Relaxed structures from a DFT study of S on C's site in C (Fd-3m)

They can include metastable forms and reference structures, such as a clean host or a free molecule. Learned potentials proposed many of the starting structures, and made any amorphous part.

A periodic cell (C279S), relaxed in r2SCAN:
280
Lattice="0 -7.1195 10.6792 -7.1195 -10.6792 0 10.6792 0 -7.1195" pbc="T T T"
S 3.814 -10.234 -6.674
C 9.349 -1.385 -6.723
C 4.893 -7.528 -5.758
C 6.676 -5.775 -5.781
C 8.455 -4.007 -5.787
C 8.501 -0.423 -5.804
C 3.102 -9.132 -5.572
C 5.79 -6.654 -4.884
C 7.568 -4.89 -4.894
C 5.794 -3.107 -4.896
C 9.347 -3.119 -4.899
C 7.589 -1.325 -4.902
C 2.229 -10.184 -4.842
C 4.012 -8.345 -4.786
C 3.117 -11.109 -3.984
C 1.327 -9.324 -3.97
C 4.892 -9.317 -3.969
C 6.672 -7.557 -3.999
C 4.898 -5.764 -3.991
C 6.681 -3.996 -4.004
C 4.902 -2.22 -4.007
C 8.463 -2.218 -4.007
C 6.686 -0.438 -4.006
C 3.121 -7.492 -3.932
C 2.227 -12.007 -3.107
C 0.441 -10.225 -3.099
C 4.005 -10.221 -3.096
C 2.224 -8.428 -3.082
C 5.789 -8.443 -3.096
C 0.444 -6.672 -3.109
C 7.565 -6.671 -3.114
C 4.006 -6.631 -3.071
C 2.228 -4.889 -3.108
C 5.79 -4.882 -3.11
C 4.01 -3.11 -3.115
C 7.57 -3.108 -3.116
C 5.79 -1.331 -3.116
C 3.115 -12.902 -2.22
C -2.227 -11.121 -2.225
C 1.334 -11.118 -2.216
C 4.894 -11.12 -2.218
C -0.451 -9.341 -2.215
C 3.114 -9.331 -2.207
C 1.332 -7.553 -2.206
C 4.896 -7.549 -2.207
C -0.448 -5.79 -2.227
C 3.12 -5.76 -2.197
C 6.676 -5.779 -2.223
C 1.335 -4.015 -2.233
C 4.899 -3.996 -2.219
C 8.456 -4.001 -2.226
C 3.117 -2.227 -2.23
C 6.678 -2.219 -2.224
C 2.225 -13.793 -1.334
C 0.445 -12.011 -1.33
C 4.004 -12.01 -1.333
C -1.341 -10.233 -1.33
C 2.224 -10.229 -1.325
C 5.785 -10.233 -1.331
C -3.124 -8.456 -1.333
C 0.44 -8.45 -1.325
C 7.565 -8.457 -1.338
C 4.006 -8.446 -1.322
C -1.339 -6.678 -1.334
C 2.225 -6.665 -1.319
C 5.788 -6.669 -1.328
C 0.445 -4.904 -1.338
C 4.011 -4.882 -1.318
C 7.567 -4.892 -1.335
C 2.232 -3.129 -1.34
C 5.787 -3.109 -1.332
C 3.999 -1.334 -1.336
C 8.455 -5.786 -0.451
C -0.446 -4.02 -0.455
C 1.334 -2.258 -0.469
C 3.115 -14.684 -0.449
C 1.335 -12.902 -0.442
C 4.893 -12.9 -0.449
C -4.021 -11.122 -0.444
C -0.448 -11.122 -0.44
C 3.114 -11.121 -0.441
C -2.236 -9.345 -0.442
C 1.333 -9.34 -0.438
C 4.895 -9.341 -0.44
C -4.013 -7.558 -0.444
C -0.451 -7.565 -0.44
C 3.117 -7.558 -0.434
C 6.674 -7.565 -0.448
C -2.229 -5.788 -0.446
C 1.334 -5.784 -0.437
C 4.901 -5.78 -0.436
C 3.12 -4.004 -0.439
C 6.678 -4.001 -0.442
C 4.893 -2.221 -0.442
C 0.449 -13.794 0.448
C 4.003 -13.786 0.436
C -1.338 -12.012 0.448
C 2.224 -12.011 0.447
C 5.783 -12.014 0.444
C -3.129 -10.234 0.447
C 0.443 -10.232 0.449
C 4.005 -10.232 0.447
C -1.343 -8.455 0.448
C 5.787 -8.455 0.445
C -3.12 -6.672 0.447
C 0.442 -6.676 0.449
C 7.564 -6.681 0.434
C -1.336 -4.901 0.443
C 9.346 -4.899 0.439
C 0.447 -3.133 0.436
C 4.006 -3.114 0.45
C 2.212 -1.349 0.438
C 2.226 -8.451 0.451
C -4.91 -8.439 0.453
C 4.01 -6.672 0.453
C 2.228 -4.896 0.45
C 5.793 -4.894 0.451
C 1.343 -14.687 1.339
C -4.01 -12.91 1.336
C -0.444 -12.904 1.337
C 3.115 -12.899 1.335
C -2.233 -11.124 1.336
C 1.334 -11.122 1.336
C 4.894 -11.122 1.334
C -4.024 -9.345 1.334
C -0.45 -9.344 1.336
C 3.117 -9.342 1.337
C 6.676 -9.35 1.329
C -2.233 -7.565 1.336
C 1.334 -7.564 1.338
C 4.902 -7.564 1.338
C 8.449 -7.583 1.302
C -0.448 -5.788 1.336
C 3.118 -5.785 1.339
C 6.689 -5.788 1.339
C 10.237 -5.798 1.315
C 1.335 -4.012 1.336
C 4.9 -4.005 1.339
C -0.442 -2.243 1.322
C -5.779 -11.188 1.4
C 3.993 -15.549 2.198
C -1.33 -13.797 2.227
C 2.227 -13.788 2.229
C -3.122 -12.015 2.225
C 0.444 -12.012 2.224
C 4.005 -12.01 2.225
C -4.909 -10.227 2.24
C -1.341 -10.233 2.224
C 2.226 -10.232 2.225
C 5.786 -10.236 2.222
C -3.126 -8.453 2.226
C 0.443 -8.454 2.225
C 4.01 -8.453 2.226
C 7.568 -8.466 2.212
C -1.339 -6.676 2.226
C 2.227 -6.675 2.227
C 5.797 -6.676 2.227
C 9.35 -6.723 2.174
C 0.444 -4.899 2.225
C 4.01 -4.896 2.227
C 7.589 -4.902 2.232
C 2.221 -3.122 2.229
C -6.686 -12.039 2.251
C 1.382 -16.483 3.135
C -0.433 -14.689 3.118
C 3.117 -14.664 3.128
C -5.791 -12.922 3.133
C -2.226 -12.907 3.114
C 1.335 -12.899 3.116
C 4.893 -12.896 3.117
C -4.012 -11.124 3.122
C -0.449 -11.125 3.111
C 3.117 -11.12 3.114
C 6.673 -11.128 3.112
C 8.448 -9.376 3.095
C -2.232 -9.345 3.112
C 1.335 -9.344 3.112
C 4.902 -9.342 3.113
C -0.447 -7.566 3.113
C 3.119 -7.564 3.114
C 6.692 -7.566 3.112
C -2.226 -5.783 3.115
C 1.335 -5.788 3.115
C 4.903 -5.786 3.115
C -0.445 -4.008 3.115
C 3.116 -4.008 3.116
C -1.325 -15.577 4.005
C -3.115 -13.797 4.004
C 0.443 -13.786 4.008
C 4.006 -13.775 4.015
C -4.9 -12.017 4.011
C -1.339 -12.016 4
C 2.226 -12.008 4.004
C 5.786 -12.01 4.005
C -3.12 -10.234 4.006
C 0.444 -10.236 3.998
C 4.01 -10.23 4.002
C 7.564 -10.244 3.997
C -1.339 -8.456 4
C 2.228 -8.455 4
C 5.798 -8.451 4.002
C 0.445 -6.677 4.002
C 4.012 -6.675 4.003
C 7.593 -6.674 4.005
C -1.335 -4.895 4.003
C 2.226 -4.899 4.005
C 0.444 -3.124 4.014
C 2.229 -15.523 4.053
C -0.429 -16.462 4.897
C -2.221 -14.688 4.893
C 1.328 -14.652 4.914
C -4.006 -12.907 4.895
C -0.449 -12.906 4.888
C 3.116 -12.887 4.905
C -2.23 -11.129 4.887
C 1.335 -11.124 4.888
C 4.9 -11.116 4.895
C -4.005 -9.34 4.9
C -0.447 -9.35 4.884
C 3.12 -9.343 4.889
C 6.689 -9.338 4.89
C -2.226 -7.565 4.891
C 1.336 -7.568 4.888
C 4.905 -7.564 4.891
C -0.445 -5.786 4.891
C 3.119 -5.788 4.891
C 1.334 -4.011 4.897
C -3.113 -15.577 5.782
C 0.447 -15.563 5.797
C -4.896 -13.796 5.783
C -1.337 -13.797 5.783
C 2.226 -13.764 5.809
C -3.118 -12.018 5.782
C 0.443 -12.021 5.773
C 4.01 -12 5.79
C -1.338 -10.245 5.77
C 2.229 -10.235 5.776
C 0.445 -8.462 5.771
C 4.013 -8.454 5.778
C -1.335 -6.678 5.777
C 2.228 -6.678 5.777
C 5.795 -6.673 5.782
C 0.445 -4.899 5.782
C -0.447 -11.148 6.648
C -2.221 -16.464 6.673
C -4.006 -14.686 6.671
C -0.447 -14.681 6.68
C -2.229 -12.912 6.67
C 1.334 -12.893 6.682
C -4.007 -11.127 6.673
C 3.118 -11.118 6.676
C -2.226 -9.356 6.658
C 1.337 -9.356 6.655
C -0.445 -7.576 6.657
C 3.121 -7.568 6.663
C 1.335 -5.79 6.666
C 0.444 -10.275 7.521
C -1.334 -8.481 7.533
C 2.232 -8.463 7.544
C 0.447 -6.687 7.545
C -3.115 -17.355 7.559
C -4.899 -15.574 7.557
C -1.338 -15.573 7.568
C -3.119 -13.798 7.563
C -1.338 -12.028 7.553
C -3.115 -10.242 7.557
C -4.01 -16.466 8.446
C -5.792 -14.668 8.436
C -2.228 -11.142 8.443
C -0.439 -9.415 8.383
C 1.335 -7.59 8.418
C -2.231 -14.686 8.456
C -4.009 -12.906 8.452
C 0.453 -8.562 9.236
C -4.908 -17.362 9.328
C -4.901 -13.789 9.342
C -3.119 -12.021 9.34
C -1.335 -10.265 9.318
C -0.458 -7.775 10.023
C -5.78 -16.399 10.169

A periodic cell (C279S, charge -1, atomic moments summing to 0.5 μB), relaxed in r2SCAN:
280
Lattice="0 -7.1195 10.6792 -7.1195 -10.6792 0 10.6792 0 -7.1195" pbc="T T T"
S 3.747 -10.235 -6.676
C 9.341 -1.39 -6.729
C 4.893 -7.534 -5.761
C 6.677 -5.777 -5.781
C 8.456 -4.006 -5.788
C 8.496 -0.422 -5.806
C 3.073 -9.13 -5.572
C 5.788 -6.657 -4.886
C 7.568 -4.891 -4.895
C 5.793 -3.107 -4.897
C 9.349 -3.115 -4.903
C 7.586 -1.325 -4.903
C 2.221 -10.18 -4.841
C 4.005 -8.354 -4.795
C 3.12 -11.103 -3.995
C 1.317 -9.323 -3.966
C 4.891 -9.321 -3.977
C 6.673 -7.559 -4.001
C 4.897 -5.766 -3.992
C 6.681 -3.996 -4.005
C 4.901 -2.221 -4.006
C 8.464 -2.217 -4.011
C 6.685 -0.439 -4.006
C 3.119 -7.496 -3.937
C 2.229 -12.005 -3.113
C 0.439 -10.224 -3.099
C 4.005 -10.221 -3.102
C 2.22 -8.428 -3.083
C 5.786 -8.446 -3.101
C 0.443 -6.671 -3.11
C 7.565 -6.672 -3.115
C 4.003 -6.634 -3.075
C 2.227 -4.888 -3.107
C 5.79 -4.883 -3.111
C 4.01 -3.11 -3.114
C 7.572 -3.108 -3.117
C 5.791 -1.331 -3.117
C 3.116 -12.901 -2.224
C -2.224 -11.122 -2.225
C 1.335 -11.118 -2.219
C 4.893 -11.12 -2.221
C -0.452 -9.342 -2.214
C 3.113 -9.331 -2.211
C 1.331 -7.553 -2.206
C 4.893 -7.55 -2.211
C -0.448 -5.79 -2.227
C 3.119 -5.761 -2.199
C 6.676 -5.78 -2.223
C 1.335 -4.013 -2.232
C 4.9 -3.997 -2.22
C 8.457 -4.002 -2.226
C 3.117 -2.226 -2.228
C 6.68 -2.22 -2.225
C 2.227 -13.793 -1.335
C 0.448 -12.012 -1.331
C 4.004 -12.011 -1.335
C -1.34 -10.232 -1.329
C 2.224 -10.229 -1.328
C 5.783 -10.233 -1.333
C -3.121 -8.455 -1.334
C 0.441 -8.45 -1.325
C 7.563 -8.457 -1.34
C 4.004 -8.447 -1.325
C -1.339 -6.677 -1.334
C 2.225 -6.664 -1.319
C 5.785 -6.67 -1.331
C 0.444 -4.902 -1.338
C 4.01 -4.882 -1.319
C 7.569 -4.893 -1.336
C 2.231 -3.126 -1.339
C 5.79 -3.11 -1.332
C 4.002 -1.334 -1.335
C 6.671 -7.565 -0.451
C -0.446 -4.017 -0.455
C 1.335 -2.253 -0.466
C 3.115 -14.687 -0.446
C 1.337 -12.904 -0.442
C 4.892 -12.902 -0.448
C -4.013 -11.123 -0.444
C -0.446 -11.123 -0.442
C 3.114 -11.122 -0.442
C -2.232 -9.344 -0.442
C 1.333 -9.341 -0.438
C 4.893 -9.342 -0.442
C -4.007 -7.556 -0.44
C -0.449 -7.564 -0.44
C 3.116 -7.558 -0.435
C -2.227 -5.786 -0.445
C 1.334 -5.783 -0.438
C 4.9 -5.781 -0.437
C 8.456 -5.788 -0.449
C 3.12 -4.003 -0.438
C 6.68 -4.004 -0.442
C 4.896 -2.222 -0.443
C 0.451 -13.797 0.449
C 4.004 -13.79 0.439
C -1.335 -12.014 0.448
C 2.225 -12.014 0.448
C 5.782 -12.016 0.443
C -3.125 -10.234 0.447
C 0.443 -10.233 0.448
C 4.004 -10.234 0.446
C -1.34 -8.454 0.448
C 2.225 -8.452 0.45
C 5.784 -8.457 0.443
C -4.898 -8.443 0.45
C -3.115 -6.67 0.446
C 0.443 -6.675 0.449
C 7.561 -6.684 0.431
C -1.335 -4.899 0.441
C 2.228 -4.895 0.45
C 9.349 -4.904 0.444
C 0.447 -3.128 0.434
C 4.011 -3.117 0.45
C 2.225 -1.347 0.441
C 4.009 -6.672 0.452
C 5.794 -4.896 0.451
C 1.343 -14.69 1.341
C -4.003 -12.912 1.332
C -0.442 -12.906 1.337
C 3.115 -12.904 1.338
C -2.229 -11.125 1.336
C 1.335 -11.123 1.336
C 4.893 -11.125 1.334
C 6.671 -9.351 1.329
C -4.015 -9.345 1.334
C -0.449 -9.344 1.336
C 3.116 -9.343 1.336
C -2.229 -7.564 1.336
C 1.334 -7.564 1.338
C 4.9 -7.565 1.337
C 8.438 -7.587 1.297
C -0.446 -5.786 1.335
C 3.118 -5.784 1.339
C 6.687 -5.79 1.338
C 10.24 -5.806 1.325
C 1.336 -4.01 1.334
C 4.902 -4.008 1.337
C -0.439 -2.235 1.315
C -5.742 -11.185 1.39
C 4.002 -15.564 2.214
C -1.329 -13.799 2.226
C 2.229 -13.794 2.232
C -6.676 -12.026 2.235
C -3.118 -12.016 2.225
C 0.446 -12.014 2.225
C 4.004 -12.013 2.226
C -4.898 -10.23 2.235
C -1.338 -10.235 2.224
C 2.226 -10.233 2.225
C 5.783 -10.239 2.222
C -3.123 -8.453 2.225
C 0.444 -8.455 2.225
C 4.008 -8.454 2.225
C 7.562 -8.469 2.21
C -1.337 -6.676 2.225
C 2.227 -6.676 2.226
C 5.796 -6.678 2.226
C 9.342 -6.73 2.172
C 0.446 -4.897 2.224
C 4.01 -4.897 2.227
C 7.585 -4.904 2.233
C 2.224 -3.12 2.227
C 1.376 -16.487 3.137
C -0.435 -14.689 3.117
C 3.119 -14.674 3.135
C -5.789 -12.917 3.127
C -2.225 -12.907 3.113
C 1.335 -12.901 3.117
C 4.892 -12.901 3.118
C -4.008 -11.121 3.121
C -0.448 -11.126 3.111
C 3.116 -11.122 3.115
C 6.669 -11.132 3.113
C 8.438 -9.383 3.094
C -2.23 -9.344 3.113
C 1.335 -9.345 3.112
C 4.9 -9.344 3.113
C -0.446 -7.566 3.113
C 3.118 -7.565 3.114
C 6.689 -7.567 3.112
C -2.224 -5.783 3.115
C 1.335 -5.787 3.114
C 4.903 -5.787 3.115
C -0.444 -4.005 3.112
C 3.116 -4.008 3.115
C -1.326 -15.577 4.005
C -3.115 -13.797 4.003
C 0.439 -13.784 4.01
C 4.005 -13.781 4.017
C -4.898 -12.015 4.008
C -1.341 -12.014 4.001
C 2.226 -12.01 4.005
C 5.783 -12.014 4.005
C -3.118 -10.233 4.006
C 0.444 -10.237 3.999
C 4.009 -10.232 4.003
C 7.559 -10.248 3.995
C -1.338 -8.456 4
C 2.228 -8.455 4.001
C 5.795 -8.454 4.002
C 0.445 -6.677 4.002
C 4.011 -6.676 4.003
C 7.586 -6.675 4.005
C -1.333 -4.894 4.003
C 2.226 -4.898 4.004
C 0.446 -3.122 4.01
C 2.221 -15.521 4.057
C -0.432 -16.462 4.896
C -2.223 -14.687 4.892
C 1.317 -14.647 4.914
C -4.008 -12.906 4.894
C -0.453 -12.904 4.887
C 3.114 -12.89 4.905
C -2.23 -11.127 4.888
C 1.334 -11.125 4.889
C 4.898 -11.118 4.896
C -4.006 -9.341 4.897
C -0.446 -9.35 4.885
C 3.119 -9.344 4.89
C 6.686 -9.34 4.89
C -2.226 -7.565 4.89
C 1.336 -7.567 4.889
C 4.903 -7.564 4.891
C -0.445 -5.787 4.891
C 3.118 -5.787 4.892
C 1.334 -4.01 4.896
C -3.113 -15.577 5.782
C 0.441 -15.561 5.798
C -4.896 -13.797 5.783
C -1.339 -13.796 5.783
C 2.221 -13.765 5.809
C -3.118 -12.018 5.782
C 0.441 -12.021 5.773
C 4.008 -12.003 5.791
C -1.338 -10.245 5.771
C 2.228 -10.235 5.777
C 0.445 -8.462 5.773
C 4.012 -8.454 5.779
C -1.335 -6.679 5.778
C 2.227 -6.678 5.779
C 5.794 -6.673 5.782
C 0.446 -4.9 5.783
C -0.447 -11.146 6.65
C -2.221 -16.465 6.672
C -4.007 -14.688 6.672
C -0.45 -14.681 6.68
C -2.23 -12.912 6.67
C 1.332 -12.892 6.682
C -4.008 -11.127 6.671
C 3.117 -11.117 6.677
C -2.229 -9.357 6.658
C 1.336 -9.355 6.658
C -0.446 -7.577 6.66
C 3.12 -7.568 6.666
C 1.335 -5.791 6.668
C 0.442 -10.271 7.524
C -1.339 -8.482 7.533
C 2.231 -8.461 7.548
C -3.111 -17.356 7.559
C -4.898 -15.576 7.56
C -1.339 -15.573 7.568
C -3.12 -13.799 7.564
C -1.339 -12.028 7.553
C -3.117 -10.243 7.557
C 0.447 -6.689 7.55
C -4.006 -16.47 8.446
C -5.791 -14.674 8.442
C -2.23 -11.142 8.442
C -0.441 -9.411 8.387
C 1.334 -7.588 8.425
C -2.23 -14.686 8.456
C -4.01 -12.908 8.454
C 0.446 -8.555 9.245
C -4.897 -17.358 9.333
C -4.9 -13.793 9.344
C -3.119 -12.022 9.34
C -1.34 -10.265 9.318
C -0.486 -7.78 10.022
C -5.744 -16.405 10.179

A periodic cell (C279S, charge +1, atomic moments summing to 0.5 μB), relaxed in r2SCAN:
280
Lattice="0 -7.1195 10.6792 -7.1195 -10.6792 0 10.6792 0 -7.1195" pbc="T T T"
S 3.931 -10.231 -6.678
C 9.335 -1.374 -6.695
C 4.895 -7.538 -5.772
C 6.677 -5.777 -5.783
C 8.454 -4.009 -5.786
C 8.472 -0.436 -5.793
C 3.071 -9.194 -5.633
C 2.215 -10.214 -4.855
C 5.79 -6.661 -4.888
C 7.566 -4.893 -4.893
C 5.79 -3.11 -4.895
C 9.344 -3.121 -4.895
C 7.575 -1.331 -4.897
C 4.011 -8.386 -4.826
C 3.116 -11.12 -3.985
C 1.324 -9.333 -3.98
C 4.895 -9.331 -3.979
C 6.674 -7.56 -4.001
C 3.116 -7.521 -3.962
C 4.897 -5.772 -3.997
C 6.677 -4 -4.005
C 4.898 -2.222 -4.006
C 8.458 -2.222 -4.006
C 6.679 -0.442 -4.005
C 2.223 -12.013 -3.107
C 0.44 -10.231 -3.103
C 4.006 -10.229 -3.099
C 2.224 -8.441 -3.094
C 5.79 -8.448 -3.103
C 0.445 -6.673 -3.112
C 4.007 -6.651 -3.091
C 7.565 -6.673 -3.114
C 2.228 -4.892 -3.113
C 5.788 -4.887 -3.111
C 4.009 -3.113 -3.115
C 7.566 -3.11 -3.116
C 5.787 -1.333 -3.116
C 3.114 -12.905 -2.221
C -2.225 -11.123 -2.225
C 1.332 -11.123 -2.217
C 4.895 -11.124 -2.217
C -0.449 -9.343 -2.218
C 3.114 -9.338 -2.212
C 1.333 -7.559 -2.214
C 4.896 -7.556 -2.214
C -0.446 -5.788 -2.225
C 3.118 -5.774 -2.212
C 6.676 -5.782 -2.224
C 1.338 -4.012 -2.23
C 4.897 -4 -2.221
C 8.454 -4.002 -2.227
C 3.117 -2.226 -2.228
C 6.675 -2.222 -2.224
C 2.223 -13.793 -1.335
C 0.443 -12.014 -1.331
C 4.003 -12.012 -1.333
C -1.339 -10.233 -1.332
C 2.223 -10.232 -1.329
C 5.785 -10.233 -1.332
C -3.115 -8.453 -1.336
C 0.443 -8.453 -1.329
C 7.565 -8.455 -1.336
C 4.006 -8.45 -1.327
C -1.336 -6.677 -1.335
C 2.226 -6.67 -1.326
C 5.786 -6.67 -1.331
C 0.447 -4.901 -1.337
C 4.009 -4.891 -1.328
C 7.565 -4.892 -1.337
C 2.232 -3.125 -1.339
C 5.786 -3.112 -1.333
C 4.002 -1.335 -1.336
C 8.453 -5.784 -0.451
C -0.445 -4.016 -0.45
C 1.336 -2.25 -0.457
C 3.114 -14.682 -0.449
C 1.334 -12.904 -0.442
C 4.894 -12.9 -0.449
C -4.011 -11.123 -0.444
C -0.448 -11.123 -0.443
C 3.114 -11.121 -0.442
C -2.229 -9.344 -0.444
C 1.333 -9.343 -0.44
C 4.895 -9.343 -0.442
C -4 -7.55 -0.448
C -0.447 -7.565 -0.443
C 3.115 -7.562 -0.438
C 6.673 -7.564 -0.447
C -2.225 -5.785 -0.446
C 1.335 -5.786 -0.441
C 4.899 -5.782 -0.439
C 3.119 -4.009 -0.442
C 6.676 -4.004 -0.444
C 4.894 -2.223 -0.444
C 0.445 -13.795 0.447
C 4.003 -13.783 0.435
C -1.337 -12.014 0.446
C 2.223 -12.011 0.445
C 5.784 -12.013 0.444
C -3.121 -10.234 0.445
C 0.443 -10.233 0.447
C 4.004 -10.233 0.447
C -1.338 -8.454 0.446
C 2.224 -8.453 0.448
C 5.785 -8.454 0.445
C -4.888 -8.429 0.447
C -3.113 -6.67 0.446
C 0.445 -6.676 0.447
C 4.007 -6.673 0.449
C 7.562 -6.676 0.436
C -1.335 -4.899 0.444
C 2.227 -4.899 0.448
C 5.789 -4.893 0.45
C 9.343 -4.895 0.438
C 0.447 -3.13 0.441
C 4.008 -3.119 0.446
C 2.232 -1.36 0.444
C 1.338 -14.685 1.336
C -3.999 -12.918 1.339
C -0.445 -12.903 1.336
C 3.113 -12.899 1.333
C -2.228 -11.124 1.335
C 1.334 -11.121 1.335
C 4.894 -11.123 1.334
C -4.012 -9.345 1.333
C -0.448 -9.344 1.335
C 3.115 -9.343 1.336
C 6.673 -9.348 1.331
C -2.227 -7.565 1.335
C 1.334 -7.565 1.337
C 4.898 -7.564 1.336
C 8.444 -7.575 1.311
C -0.445 -5.788 1.335
C 3.117 -5.786 1.338
C 6.68 -5.786 1.337
C 10.236 -5.788 1.316
C 1.336 -4.013 1.337
C 4.897 -4.007 1.338
C -0.443 -2.244 1.331
C -5.744 -11.209 1.42
C 3.997 -15.539 2.19
C -1.331 -13.797 2.225
C 2.223 -13.787 2.225
C -3.114 -12.017 2.227
C 0.444 -12.011 2.224
C 4.003 -12.01 2.224
C -4.888 -10.232 2.249
C -1.338 -10.235 2.224
C 2.225 -10.233 2.225
C 5.784 -10.235 2.223
C -3.12 -8.453 2.226
C 0.443 -8.455 2.225
C 4.007 -8.454 2.225
C 7.562 -8.461 2.218
C -1.336 -6.676 2.225
C 2.226 -6.676 2.226
C 5.79 -6.676 2.226
C 9.335 -6.695 2.186
C 0.444 -4.899 2.226
C 4.008 -4.898 2.228
C 7.575 -4.898 2.229
C 2.225 -3.125 2.23
C -6.682 -12.049 2.26
C 1.352 -16.473 3.123
C -0.44 -14.685 3.117
C 3.116 -14.665 3.118
C -5.786 -12.925 3.136
C -2.224 -12.907 3.115
C 1.333 -12.898 3.115
C 4.894 -12.896 3.114
C -4 -11.128 3.128
C -0.446 -11.123 3.113
C 3.115 -11.12 3.115
C 6.672 -11.127 3.113
C 8.444 -9.368 3.104
C -2.228 -9.345 3.114
C 1.335 -9.343 3.113
C 4.897 -9.343 3.113
C -0.446 -7.565 3.113
C 3.117 -7.565 3.114
C 6.682 -7.565 3.113
C -2.224 -5.785 3.115
C 1.335 -5.787 3.115
C 4.9 -5.786 3.116
C -0.445 -4.009 3.117
C 3.117 -4.01 3.117
C -1.33 -15.576 4.005
C 2.215 -15.536 4.025
C -3.113 -13.797 4.005
C 0.44 -13.785 4.006
C 4.006 -13.779 4.009
C -4.895 -12.019 4.014
C -1.337 -12.014 4.002
C 2.225 -12.01 4.004
C 5.784 -12.011 4.005
C -3.113 -10.235 4.008
C 0.445 -10.234 4.001
C 4.008 -10.231 4.003
C 7.561 -10.243 4.002
C -1.337 -8.455 4.002
C 2.227 -8.455 4.002
C 5.79 -8.454 4.003
C 0.445 -6.677 4.002
C 4.008 -6.675 4.004
C 7.576 -6.675 4.005
C -1.335 -4.896 4.005
C 2.226 -4.899 4.005
C 0.444 -3.126 4.015
C -0.439 -16.464 4.896
C -2.222 -14.686 4.894
C 1.323 -14.661 4.905
C -4.004 -12.907 4.897
C -0.448 -12.902 4.893
C 3.115 -12.892 4.9
C -2.225 -11.127 4.894
C 1.335 -11.123 4.891
C 4.898 -11.118 4.895
C -4.003 -9.343 4.9
C -0.446 -9.346 4.889
C 3.118 -9.343 4.891
C 6.68 -9.341 4.892
C -2.225 -7.565 4.892
C 1.336 -7.566 4.89
C 4.901 -7.563 4.891
C -0.445 -5.787 4.892
C 3.118 -5.786 4.893
C 1.335 -4.01 4.898
C -3.113 -15.575 5.782
C 0.442 -15.568 5.792
C -4.894 -13.795 5.784
C -1.335 -13.795 5.784
C 2.225 -13.775 5.797
C -3.115 -12.016 5.784
C 0.444 -12.016 5.779
C 4.008 -12.005 5.788
C -1.335 -10.239 5.777
C 2.228 -10.235 5.778
C 0.447 -8.459 5.776
C 4.011 -8.453 5.78
C -1.335 -6.676 5.78
C 2.227 -6.677 5.779
C 5.79 -6.673 5.784
C 0.444 -4.897 5.782
C -2.222 -16.463 6.672
C -4.003 -14.684 6.671
C -0.447 -14.682 6.678
C -2.225 -12.907 6.672
C 1.333 -12.898 6.678
C -4.006 -11.126 6.673
C -0.445 -11.135 6.662
C 3.117 -11.119 6.675
C -2.226 -9.351 6.666
C 1.337 -9.351 6.662
C -0.445 -7.571 6.662
C 3.12 -7.566 6.666
C 1.336 -5.785 6.666
C 0.447 -10.256 7.542
C -1.335 -8.468 7.544
C 0.447 -6.68 7.549
C -3.111 -17.354 7.558
C -4.896 -15.57 7.555
C -1.336 -15.574 7.567
C -3.116 -13.794 7.562
C -1.335 -12.021 7.559
C -3.116 -10.238 7.561
C 2.231 -8.46 7.551
C -3.999 -16.461 8.44
C -5.787 -14.663 8.433
C -2.227 -11.133 8.447
C -0.443 -9.386 8.412
C 1.336 -7.577 8.427
C -2.227 -14.683 8.453
C -4.005 -12.903 8.452
C -4.887 -17.356 9.319
C -4.897 -13.785 9.34
C -3.116 -12.017 9.341
C -1.335 -10.254 9.33
C 0.453 -8.522 9.276
C -5.742 -16.378 10.148
C -0.488 -7.716 10.084
